Relaxed structures: Mn2FePtNi2

In Mn2FePtNi2, every Mn atom was replaced by Cr or Co. Each began in the structure of Mn2FePtNi2, and the atoms and the lattice relaxed within its symmetry.

Co2FePtNi2 (P4mm), spin-polarized, relaxed in r2SCAN (VASP):
{"group": "P4mm", "cell": {"a": 2.585, "c": 10.652}, "sites": [["Co", "1a", 0, 0, 0.6825], ["Co", "1a", 0, 0, 0.9991], ["Fe", "1a", 0, 0, 0.3178], ["Ni", "1b", 0.5, 0.5, 0.1543], ["Ni", "1b", 0.5, 0.5, 0.8433], ["Pt", "1b", 0.5, 0.5, 0.5029]]}
